Relaxed structures: Sc4Al3N7

In Sc4Al3N7, one N atom in 21 (site 4 of 7) was replaced by C, O or S. All runs used one cell of 42 atoms, in which the atoms and the lattice relaxed.

Sc4Al3N7 (Cm), relaxed in r2SCAN:
{"group": "Cm", "cell": {"a": 10.124, "b": 3.056, "c": 9.2, "beta": 95.9}, "sites": [["Al", "2a", 0.1443, 0, 0.5688], ["Al", "2a", 0.2861, 0, 0.1485], ["Al", "2a", 0.3528, 0.5, 0.4246], ["N", "2a", 0.0017, 0.5, 0.4992], ["N", "2a", 0.0723, 0, 0.7775], ["N", "2a", 0.1521, 0.5, 0.0791], ["N", "2a", 0.2237, 0, 0.363], ["N", "2a", 0.2771, 0.5, 0.6264], ["N", "2a", 0.3575, 0, 0.9346], ["N", "2a", 0.4173, 0.5, 0.2205], ["Sc", "2a", 0.0008, 0, 0.005], ["Sc", "2a", 0.0727, 0.5, 0.2926], ["Sc", "2a", 0.2148, 0.5, 0.856], ["Sc", "2a", 0.4268, 0, 0.7043]]}

Sc4Al3N7 (Cm), relaxed in PBEsol:
{"group": "Cm", "cell": {"a": 10.082, "b": 3.046, "c": 9.169, "beta": 96.0}, "sites": [["Al", "2a", 0.1434, 0, 0.5691], ["Al", "2a", 0.2866, 0, 0.1475], ["Al", "2a", 0.354, 0.5, 0.4251], ["N", "2a", 0.0013, 0.5, 0.4993], ["N", "2a", 0.0716, 0, 0.7784], ["N", "2a", 0.1516, 0.5, 0.0784], ["N", "2a", 0.2235, 0, 0.3628], ["N", "2a", 0.2772, 0.5, 0.6277], ["N", "2a", 0.3573, 0, 0.9338], ["N", "2a", 0.4185, 0.5, 0.2199], ["Sc", "2a", 0.0011, 0, 0.0046], ["Sc", "2a", 0.0735, 0.5, 0.2922], ["Sc", "2a", 0.2145, 0.5, 0.8558], ["Sc", "2a", 0.4259, 0, 0.7054]]}

Sc4Al3N7 (Cm), relaxed in r2SCAN+D3(BJ):
{"group": "Cm", "cell": {"a": 10.084, "b": 3.044, "c": 9.164, "beta": 95.9}, "sites": [["Al", "2a", 0.1439, 0, 0.5687], ["Al", "2a", 0.2864, 0, 0.1484], ["Al", "2a", 0.3531, 0.5, 0.4248], ["N", "2a", 0.0014, 0.5, 0.4992], ["N", "2a", 0.0721, 0, 0.7774], ["N", "2a", 0.1523, 0.5, 0.079], ["N", "2a", 0.2238, 0, 0.3631], ["N", "2a", 0.2769, 0.5, 0.6265], ["N", "2a", 0.3575, 0, 0.9346], ["N", "2a", 0.4175, 0.5, 0.2204], ["Sc", "2a", 0.001, 0, 0.005], ["Sc", "2a", 0.0729, 0.5, 0.2925], ["Sc", "2a", 0.2147, 0.5, 0.8559], ["Sc", "2a", 0.4264, 0, 0.7046]]}

Sc4Al3N7 (Cm), relaxed in HSE06:
{"group": "Cm", "cell": {"a": 10.1, "b": 3.05, "c": 9.18, "beta": 95.91}, "sites": [["Al", "2a", 0.1444, 0, 0.5688], ["Al", "2a", 0.2861, 0, 0.1485], ["Al", "2a", 0.3529, 0.5, 0.4245], ["N", "2a", 0.0017, 0.5, 0.4991], ["N", "2a", 0.0723, 0, 0.7777], ["N", "2a", 0.1516, 0.5, 0.079], ["N", "2a", 0.2234, 0, 0.3629], ["N", "2a", 0.2775, 0.5, 0.6268], ["N", "2a", 0.3574, 0, 0.9343], ["N", "2a", 0.4177, 0.5, 0.2204], ["Sc", "2a", 0.0005, 0, 0.0051], ["Sc", "2a", 0.0728, 0.5, 0.2928], ["Sc", "2a", 0.2147, 0.5, 0.8561], ["Sc", "2a", 0.427, 0, 0.7041]]}

C substituting for N (site 4 of 7) in Sc4Al3N7 (Cm), 1 in 21, relaxed in r2SCAN:
42
Lattice="-5.0672 -4.5941 0.0004 -5.0672 4.5941 0.0004 0.9219 0 -9.1763" pbc="T T T"
N -2.756 -3.06 -8.587
N -2.772 0 -8.582
N -2.756 3.06 -8.587
Sc -1.4 -1.544 -7.872
Sc -1.4 1.544 -7.872
Sc -6.464 0 -7.848
N -5.086 -1.524 -7.131
C -0.016 0 -7.143
N -5.086 1.524 -7.131
Sc -3.673 0 -6.465
Sc -3.666 -3.051 -6.445
Sc -3.666 3.051 -6.445
N -2.237 -1.539 -5.742
N -7.294 0 -5.735
N -2.237 1.539 -5.742
Al -5.996 -1.531 -5.214
Al -0.935 0 -5.224
Al -5.996 1.531 -5.214
N -4.61 -3.027 -4.561
N -4.624 0 -4.58
N -4.61 3.027 -4.561
Al -3.19 -1.537 -3.894
Al -8.239 0 -3.89
Al -3.19 1.537 -3.894
N -6.997 -1.529 -3.325
N -1.926 0 -3.342
N -6.997 1.529 -3.325
Sc -5.536 -3.062 -2.687
Sc -5.529 0 -2.682
Sc -5.536 3.062 -2.687
N -4.025 -1.527 -2.019
N -9.09 0 -2.034
N -4.025 1.527 -2.019
Al -7.83 -1.532 -1.37
Al -2.77 0 -1.36
Al -7.83 1.532 -1.37
N -6.54 -3.056 -0.737
N -6.536 0 -0.724
N -6.54 3.056 -0.737
Sc -0.009 0 -0.058
Sc -5.08 -1.532 -0.045
Sc -5.08 1.532 -0.045

C substituting for N (site 4 of 7) in Sc4Al3N7 (Cm), 1 in 21, relaxed in PBEsol:
42
Lattice="-5.0442 -4.5776 0.0055 -5.0442 4.5776 0.0055 0.927 0 -9.1455" pbc="T T T"
N -2.734 -3.049 -8.547
N -2.749 0 -8.541
N -2.734 3.049 -8.547
Sc -1.383 -1.539 -7.841
Sc -6.423 0 -7.811
Sc -1.383 1.539 -7.841
N -5.049 -1.52 -7.109
C -0.001 0 -7.129
N -5.049 1.52 -7.109
Sc -3.635 -3.039 -6.429
Sc -3.64 0 -6.447
Sc -3.635 3.039 -6.429
N -2.221 -1.533 -5.731
N -7.255 0 -5.722
N -2.221 1.533 -5.731
Al -5.957 -1.526 -5.193
Al -0.911 0 -5.209
Al -5.957 1.526 -5.193
N -4.593 0 -4.559
N -4.581 -3.023 -4.542
N -4.581 3.023 -4.542
Al -3.181 -1.529 -3.881
Al -8.216 0 -3.876
Al -3.181 1.529 -3.881
N -6.96 -1.524 -3.306
N -1.913 0 -3.323
N -6.96 1.524 -3.306
Sc -5.515 -3.051 -2.668
Sc -5.511 0 -2.665
Sc -5.515 3.051 -2.668
N -4.018 -1.522 -2.002
N -9.059 0 -2.012
N -4.018 1.522 -2.002
Al -7.799 -1.527 -1.347
Al -2.759 0 -1.343
Al -7.799 1.527 -1.347
N -6.506 -3.045 -0.721
N -6.502 0 -0.709
N -6.506 3.045 -0.721
Sc -0.01 0 -0.056
Sc -5.06 -1.526 -0.037
Sc -5.06 1.526 -0.037

C substituting for N (site 4 of 7) in Sc4Al3N7 (Cm), 1 in 21, relaxed in r2SCAN+D3(BJ):
42
Lattice="-5.0469 -4.5757 0.0008 -5.0469 4.5757 0.0008 0.919 0 -9.1409" pbc="T T T"
N -2.745 -3.048 -8.554
N -2.745 3.048 -8.554
N -2.76 0 -8.549
Sc -1.393 -1.538 -7.84
Sc -6.437 0 -7.815
Sc -1.393 1.538 -7.84
N -5.064 -1.518 -7.102
C -0.013 0 -7.116
N -5.064 1.518 -7.102
Sc -3.648 -3.039 -6.423
Sc -3.653 0 -6.441
Sc -3.648 3.039 -6.423
N -2.225 -1.533 -5.719
N -7.262 0 -5.713
N -2.225 1.533 -5.719
Al -5.969 -1.525 -5.193
Al -0.926 0 -5.202
Al -5.969 1.525 -5.193
N -4.601 0 -4.56
N -4.589 -3.018 -4.543
N -4.589 3.018 -4.543
Al -3.179 -1.53 -3.88
Al -8.211 0 -3.877
Al -3.179 1.53 -3.88
N -6.969 -1.523 -3.312
N -1.919 0 -3.327
N -6.969 1.523 -3.312
Sc -5.516 -3.05 -2.675
Sc -5.51 0 -2.67
Sc -5.516 3.05 -2.675
N -4.011 -1.522 -2.011
N -9.055 0 -2.024
N -4.011 1.522 -2.011
Al -7.801 -1.526 -1.363
Al -2.76 0 -1.354
Al -7.801 1.526 -1.363
N -6.517 -3.044 -0.733
N -6.513 0 -0.721
N -6.517 3.044 -0.733
Sc -0.01 0 -0.059
Sc -5.062 -1.526 -0.044
Sc -5.062 1.526 -0.044

C substituting for N (site 4 of 7) in Sc4Al3N7 (Cm), 1 in 21, relaxed in HSE06:
42
Lattice="-5.0567 -4.5815 0.002 -5.0567 4.5815 0.002 0.9229 0 -9.1597" pbc="T T T"
N -2.747 -3.053 -8.564
N -2.764 0 -8.562
N -2.747 3.053 -8.564
Sc -1.397 -1.541 -7.863
Sc -1.397 1.541 -7.863
Sc -6.448 0 -7.833
N -5.073 -1.522 -7.118
C -0.015 0 -7.129
N -5.073 1.522 -7.118
Sc -3.655 -3.041 -6.425
Sc -3.664 0 -6.447
Sc -3.655 3.041 -6.425
N -2.236 -1.535 -5.735
N -7.279 0 -5.727
N -2.236 1.535 -5.735
Al -5.982 -1.527 -5.203
Al -0.93 0 -5.214
Al -5.982 1.527 -5.203
N -4.612 0 -4.568
N -4.599 -3.02 -4.549
N -4.599 3.02 -4.549
Al -3.183 -1.532 -3.884
Al -8.223 0 -3.879
Al -3.183 1.532 -3.884
N -6.978 -1.525 -3.316
N -1.919 0 -3.332
N -6.978 1.525 -3.316
Sc -5.525 -3.053 -2.683
Sc -5.519 0 -2.679
Sc -5.525 3.053 -2.683
N -4.02 -1.523 -2.012
N -9.074 0 -2.024
N -4.02 1.523 -2.012
Al -7.813 -1.527 -1.367
Al -2.763 0 -1.359
Al -7.813 1.527 -1.367
N -6.521 -3.047 -0.733
N -6.517 0 -0.719
N -6.521 3.047 -0.733
Sc -0.007 0 -0.06
Sc -5.067 -1.528 -0.046
Sc -5.067 1.528 -0.046

O substituting for N (site 4 of 7) in Sc4Al3N7 (Cm), 1 in 21, relaxed in r2SCAN:
42
Lattice="-5.0559 -4.568 0.0128 -5.0559 4.568 0.0128 0.9423 0 -9.1714" pbc="T T T"
N -2.723 0 -8.564
N -2.741 -3.044 -8.547
N -2.741 3.044 -8.547
Sc -1.375 -1.535 -7.867
Sc -1.375 1.535 -7.867
Sc -6.419 0 -7.833
O 0.021 0 -7.159
N -5.05 -1.537 -7.107
N -5.05 1.537 -7.107
Sc -3.632 -3.027 -6.452
Sc -3.652 0 -6.466
Sc -3.632 3.027 -6.452
N -2.197 -1.516 -5.74
N -7.267 0 -5.725
N -2.197 1.516 -5.74
Al -5.972 -1.525 -5.206
Al -5.972 1.525 -5.206
Al -0.975 0 -5.094
N -4.621 -3.081 -4.581
N -4.593 0 -4.562
N -4.621 3.081 -4.581
Al -3.171 -1.515 -3.876
Al -8.231 0 -3.886
Al -3.171 1.515 -3.876
N -6.984 -1.527 -3.316
N -1.925 0 -3.32
N -6.984 1.527 -3.316
Sc -5.508 -3.031 -2.655
Sc -5.519 0 -2.664
Sc -5.508 3.031 -2.655
N -4.01 -1.525 -2.016
N -9.069 0 -1.995
N -4.01 1.525 -2.016
Al -7.8 -1.523 -1.352
Al -7.8 1.523 -1.352
Al -2.755 0 -1.348
N -6.526 -3.052 -0.71
N -6.533 0 -0.718
N -6.526 3.052 -0.71
Sc -10.085 0 -0.062
Sc -5.064 -1.519 -0.023
Sc -5.064 1.519 -0.023

O substituting for N (site 4 of 7) in Sc4Al3N7 (Cm), 1 in 21, relaxed in PBEsol:
42
Lattice="-5.0343 -4.5532 0.0161 -5.0343 4.5532 0.0161 0.9443 0 -9.137" pbc="T T T"
N -2.723 -3.035 -8.507
N -2.705 0 -8.524
N -2.723 3.035 -8.507
Sc -1.359 -1.529 -7.833
Sc -6.384 0 -7.797
Sc -1.359 1.529 -7.833
N -5.017 -1.531 -7.085
O 0.027 0 -7.125
N -5.017 1.531 -7.085
Sc -3.604 -3.017 -6.434
Sc -3.624 0 -6.448
Sc -3.604 3.017 -6.434
N -2.183 -1.512 -5.728
N -7.232 0 -5.709
N -2.183 1.512 -5.728
Al -5.935 -1.517 -5.184
Al -5.935 1.517 -5.184
Al -0.956 0 -5.087
N -4.591 -3.066 -4.56
N -4.591 3.066 -4.56
N -4.569 0 -4.544
Al -3.168 -1.513 -3.866
Al -8.202 0 -3.868
Al -3.168 1.513 -3.866
N -6.95 -1.521 -3.296
N -1.914 0 -3.305
N -6.95 1.521 -3.296
Sc -5.492 -3.022 -2.639
Sc -5.5 0 -2.646
Sc -5.492 3.022 -2.639
N -4.004 -1.521 -2
N -9.041 0 -1.976
N -4.004 1.521 -2
Al -7.772 -1.518 -1.331
Al -2.747 0 -1.335
Al -7.772 1.518 -1.331
N -6.493 -3.043 -0.696
N -6.5 0 -0.704
N -6.493 3.043 -0.696
Sc -10.045 0 -0.054
Sc -5.045 -1.515 -0.018
Sc -5.045 1.515 -0.018

O substituting for N (site 4 of 7) in Sc4Al3N7 (Cm), 1 in 21, relaxed in r2SCAN+D3(BJ):
42
Lattice="-5.0357 -4.5503 0.012 -5.0357 4.5503 0.012 0.9372 0 -9.1324" pbc="T T T"
N -2.732 -3.033 -8.512
N -2.713 0 -8.529
N -2.732 3.033 -8.512
Sc -1.37 -1.529 -7.832
Sc -6.394 0 -7.799
Sc -1.37 1.529 -7.832
N -5.03 -1.531 -7.078
O 0.018 0 -7.12
N -5.03 1.531 -7.078
Sc -3.614 -3.015 -6.427
Sc -3.634 0 -6.442
Sc -3.614 3.015 -6.427
N -2.187 -1.51 -5.717
N -7.236 0 -5.702
N -2.187 1.51 -5.717
Al -5.946 -1.518 -5.183
Al -5.946 1.518 -5.183
Al -0.966 0 -5.079
N -4.599 -3.067 -4.562
N -4.599 3.067 -4.562
N -4.574 0 -4.544
Al -3.163 -1.51 -3.863
Al -8.201 0 -3.871
Al -3.163 1.51 -3.863
N -6.957 -1.52 -3.304
N -1.919 0 -3.307
N -6.957 1.52 -3.304
Sc -5.499 0 -2.652
Sc -5.489 -3.02 -2.644
Sc -5.489 3.02 -2.644
N -3.996 -1.519 -2.007
N -9.035 0 -1.988
N -3.996 1.519 -2.007
Al -7.773 -1.517 -1.345
Al -2.746 0 -1.343
Al -7.773 1.517 -1.345
N -6.502 -3.04 -0.707
N -6.509 0 -0.715
N -6.502 3.04 -0.707
Sc -10.048 0 -0.063
Sc -5.046 -1.514 -0.024
Sc -5.046 1.514 -0.024

O substituting for N (site 4 of 7) in Sc4Al3N7 (Cm), 1 in 21, relaxed in HSE06:
42
Lattice="-5.0435 -4.5611 0.0112 -5.0435 4.5611 0.0112 0.937 0 -9.1457" pbc="T T T"
N -2.738 -3.04 -8.521
N -2.719 0 -8.538
N -2.738 3.04 -8.521
Sc -1.374 -1.534 -7.846
Sc -6.405 0 -7.814
Sc -1.374 1.534 -7.846
N -5.038 -1.535 -7.093
O 0.021 0 -7.143
N -5.038 1.535 -7.093
Sc -3.628 -3.022 -6.433
Sc -3.649 0 -6.448
Sc -3.628 3.022 -6.433
N -2.195 -1.513 -5.728
N -7.254 0 -5.716
N -2.195 1.513 -5.728
Al -5.961 -1.522 -5.194
Al -5.961 1.522 -5.194
Al -0.977 0 -5.081
N -4.61 -3.076 -4.569
N -4.583 0 -4.55
N -4.61 3.076 -4.569
Al -3.166 -1.514 -3.866
Al -8.212 0 -3.876
Al -3.166 1.514 -3.866
N -6.965 -1.524 -3.308
N -1.92 0 -3.308
N -6.965 1.524 -3.308
Sc -5.497 -3.027 -2.651
Sc -5.508 0 -2.66
Sc -5.497 3.027 -2.651
N -4.006 -1.523 -2.011
N -9.052 0 -1.993
N -4.006 1.523 -2.011
Al -7.781 -1.52 -1.349
Al -2.747 0 -1.344
Al -7.781 1.52 -1.349
N -6.506 -3.047 -0.709
N -6.514 0 -0.717
N -6.506 3.047 -0.709
Sc -10.055 0 -0.066
Sc -5.046 -1.517 -0.024
Sc -5.046 1.517 -0.024

S substituting for N (site 4 of 7) in Sc4Al3N7 (Cm), 1 in 21, relaxed in r2SCAN:
42
Lattice="-5.1087 -4.6243 -0.0026 -5.1087 4.6243 -0.0026 0.9239 0 -9.2445" pbc="T T T"
N -2.805 -3.099 -8.674
N -2.803 0 -8.672
N -2.805 3.099 -8.674
Sc -1.479 -1.636 -8.045
Sc -1.479 1.636 -8.045
Sc -6.521 0 -7.917
N -5.134 -1.53 -7.182
S -0.02 0 -7.153
N -5.134 1.53 -7.182
Sc -3.727 0 -6.541
Sc -3.602 -2.966 -6.431
Sc -3.602 2.966 -6.431
N -7.344 0 -5.764
N -2.242 -1.52 -5.745
N -2.242 1.52 -5.745
Al -6.02 -1.533 -5.258
Al -6.02 1.533 -5.258
Al -1.106 0 -5.083
N -4.653 -3.042 -4.594
N -4.663 0 -4.613
N -4.653 3.042 -4.594
Al -3.236 -1.55 -3.889
Al -8.295 0 -3.927
Al -3.236 1.55 -3.889
N -7.057 -1.541 -3.341
N -1.962 0 -3.326
N -7.057 1.541 -3.341
Sc -5.573 -3.053 -2.706
Sc -5.576 0 -2.701
Sc -5.573 3.053 -2.706
N -9.159 0 -2.082
N -4.062 -1.539 -2.044
N -4.062 1.539 -2.044
Al -7.873 -1.538 -1.42
Al -2.797 0 -1.382
Al -7.873 1.538 -1.42
N -6.6 -3.078 -0.766
N -6.602 0 -0.752
N -6.6 3.078 -0.766
Sc -10.152 0 -0.185
Sc -5.131 -1.535 -0.047
Sc -5.131 1.535 -0.047

S substituting for N (site 4 of 7) in Sc4Al3N7 (Cm), 1 in 21, relaxed in PBEsol:
42
Lattice="-5.0834 -4.6048 0.0047 -5.0834 4.6048 0.0047 0.9325 0 -9.2045" pbc="T T T"
N -2.781 -3.088 -8.622
N -2.778 0 -8.62
N -2.781 3.088 -8.622
Sc -1.456 -1.626 -8.001
Sc -1.456 1.626 -8.001
Sc -6.474 0 -7.871
N -5.088 -1.524 -7.153
N -5.088 1.524 -7.153
S -0.003 0 -7.128
Sc -3.686 0 -6.513
Sc -3.567 -2.955 -6.409
Sc -3.567 2.955 -6.409
N -2.218 -1.51 -5.729
N -7.298 0 -5.744
N -2.218 1.51 -5.729
Al -5.977 -1.529 -5.231
Al -5.977 1.529 -5.231
Al -1.065 0 -5.053
N -4.623 -3.044 -4.572
N -4.625 0 -4.584
N -4.623 3.044 -4.572
Al -3.224 -1.538 -3.872
Al -8.268 0 -3.909
Al -3.224 1.538 -3.872
N -7.018 -1.535 -3.321
N -1.948 0 -3.303
N -7.018 1.535 -3.321
Sc -5.55 -3.04 -2.682
Sc -5.555 0 -2.679
Sc -5.55 3.04 -2.682
N -9.124 0 -2.055
N -4.054 -1.533 -2.021
N -4.054 1.533 -2.021
Al -7.839 -1.531 -1.391
Al -2.784 0 -1.362
Al -7.839 1.531 -1.391
N -6.56 -3.065 -0.743
N -6.562 0 -0.73
N -6.56 3.065 -0.743
Sc -10.107 0 -0.166
Sc -5.107 -1.529 -0.036
Sc -5.107 1.529 -0.036

S substituting for N (site 4 of 7) in Sc4Al3N7 (Cm), 1 in 21, relaxed in r2SCAN+D3(BJ):
42
Lattice="-5.0851 -4.6041 -0.0021 -5.0851 4.6041 -0.0021 0.9206 0 -9.2027" pbc="T T T"
N -2.794 -3.087 -8.633
N -2.79 0 -8.631
N -2.794 3.087 -8.633
Sc -1.471 -1.628 -8.003
Sc -1.471 1.628 -8.003
Sc -6.491 0 -7.878
N -5.106 -1.524 -7.151
N -5.106 1.524 -7.151
S -0.016 0 -7.123
Sc -3.702 0 -6.513
Sc -3.581 -2.954 -6.406
Sc -3.581 2.954 -6.406
N -2.227 -1.512 -5.719
N -7.307 0 -5.74
N -2.227 1.512 -5.719
Al -5.989 -1.527 -5.232
Al -5.989 1.527 -5.232
Al -1.088 0 -5.059
N -4.629 -3.032 -4.574
N -4.637 0 -4.59
N -4.629 3.032 -4.574
Al -3.224 -1.542 -3.874
Al -8.263 0 -3.916
Al -3.224 1.542 -3.874
N -7.026 -1.534 -3.33
N -1.954 0 -3.312
N -7.026 1.534 -3.33
Sc -5.55 -3.041 -2.691
Sc -5.552 0 -2.686
Sc -5.55 3.041 -2.691
N -9.116 0 -2.074
N -4.045 -1.533 -2.032
N -4.045 1.533 -2.032
Al -7.84 -1.532 -1.411
Al -2.785 0 -1.374
Al -7.84 1.532 -1.411
N -6.573 -3.065 -0.759
N -6.573 3.065 -0.759
N -6.574 0 -0.745
Sc -10.11 0 -0.183
Sc -5.11 -1.529 -0.045
Sc -5.11 1.529 -0.045

S substituting for N (site 4 of 7) in Sc4Al3N7 (Cm), 1 in 21, relaxed in HSE06:
42
Lattice="-5.0965 -4.6182 -0.0032 -5.0965 4.6182 -0.0032 0.9207 0 -9.2198" pbc="T T T"
N -2.801 -3.095 -8.645
N -2.798 0 -8.645
N -2.801 3.095 -8.645
Sc -1.475 -1.634 -8.023
Sc -1.475 1.634 -8.023
Sc -6.507 0 -7.896
N -5.12 -1.529 -7.169
N -5.12 1.529 -7.169
S -0.02 0 -7.137
Sc -3.722 0 -6.523
Sc -3.598 -2.96 -6.412
Sc -3.598 2.96 -6.412
N -7.331 0 -5.753
N -2.238 -1.517 -5.733
N -2.238 1.517 -5.733
Al -6.008 -1.531 -5.246
Al -6.008 1.531 -5.246
Al -1.103 0 -5.07
N -4.643 -3.038 -4.582
N -4.652 0 -4.599
N -4.643 3.038 -4.582
Al -3.231 -1.547 -3.878
Al -8.279 0 -3.92
Al -3.231 1.547 -3.878
N -7.041 -1.538 -3.337
N -1.955 0 -3.319
N -7.041 1.538 -3.337
Sc -5.562 -3.049 -2.701
Sc -5.564 0 -2.696
Sc -5.562 3.049 -2.701
N -9.141 0 -2.078
N -4.058 -1.537 -2.038
N -4.058 1.537 -2.038
Al -7.851 -1.537 -1.417
Al -2.787 0 -1.376
Al -7.851 1.537 -1.417
N -6.578 -3.074 -0.762
N -6.578 3.074 -0.762
N -6.581 0 -0.749
Sc -10.121 0 -0.185
Sc -5.113 -1.534 -0.047
Sc -5.113 1.534 -0.047
